Relaxed structures: Mg2Sc2Cu

In Mg2Sc2Cu, a fraction x of the Cu atoms was replaced by Zn. Every composition used one cell of 10 atoms with 2 of these sites, and the atoms and the lattice relaxed.

Mg2Sc2Cu (started in I4/mmm), relaxed in PBEsol (our DFT code) (doubtful: it relaxed to a cell whose proportions differ from the given one's by over 8%):
{"group": "Fmmm", "cell": {"a": 4.575, "b": 4.575, "c": 19.394}, "sites": [["Cu", "4a", 0, 0, 0], ["Mg", "8i", 0, 0, 0.1956], ["Sc", "8i", 0, 0, 0.4204]]}

Mg4Sc4ZnCu (Cmmm), relaxed in SCAN+rVV10 (VASP):
{"group": "Cmmm", "cell": {"a": 4.655, "b": 19.107, "c": 4.67}, "sites": [["Cu", "2c", 0, 0.5, 0.5], ["Mg", "4i", 0, 0.1978, 0], ["Mg", "4j", 0, 0.3023, 0.5], ["Sc", "4i", 0, 0.4173, 0], ["Sc", "4j", 0, 0.0828, 0.5], ["Zn", "2a", 0, 0, 0]]}

Mg4Sc4ZnCu (Cmmm), relaxed in HSE06 (our DFT code):
{"group": "Cmmm", "cell": {"a": 4.748, "b": 18.83, "c": 4.748}, "sites": [["Cu", "2c", 0, 0.5, 0.5], ["Mg", "4i", 0, 0.1991, 0], ["Mg", "4j", 0, 0.3013, 0.5], ["Sc", "4i", 0, 0.4165, 0], ["Sc", "4j", 0, 0.0837, 0.5], ["Zn", "2a", 0, 0, 0]]}

Mg2Sc2Zn (I4/mmm), relaxed in r2SCAN (our DFT code):
{"group": "I4/mmm", "cell": {"a": 3.194, "c": 20.822}, "sites": [["Mg", "4e", 0, 0, 0.1971], ["Sc", "4e", 0, 0, 0.4143], ["Zn", "2a", 0, 0, 0]]}

Mg2Sc2Zn (I4/mmm), relaxed in PBEsol (our DFT code) (doubtful: it relaxed to a cell whose proportions differ from the given one's by over 8%):
{"group": "I4/mmm", "cell": {"a": 3.214, "c": 20.198}, "sites": [["Mg", "4e", 0, 0, 0.1962], ["Sc", "4e", 0, 0, 0.4158], ["Zn", "2a", 0, 0, 0]]}

Mg2Sc2Zn (started in I4/mmm), relaxed in SCAN+rVV10 (VASP):
{"group": "Fmmm", "cell": {"a": 4.58, "b": 4.585, "c": 20.105}, "sites": [["Mg", "8i", 0, 0, 0.1968], ["Sc", "8i", 0, 0, 0.4158], ["Zn", "4a", 0, 0, 0]]}

Mg2Sc2Zn (started in I4/mmm), relaxed in HSE06 (our DFT code):
{"group": "Fmmm", "cell": {"a": 4.518, "b": 4.519, "c": 21.008}, "sites": [["Mg", "8i", 0, 0, 0.1972], ["Sc", "8i", 0, 0, 0.4132], ["Zn", "4a", 0, 0, 0]]}
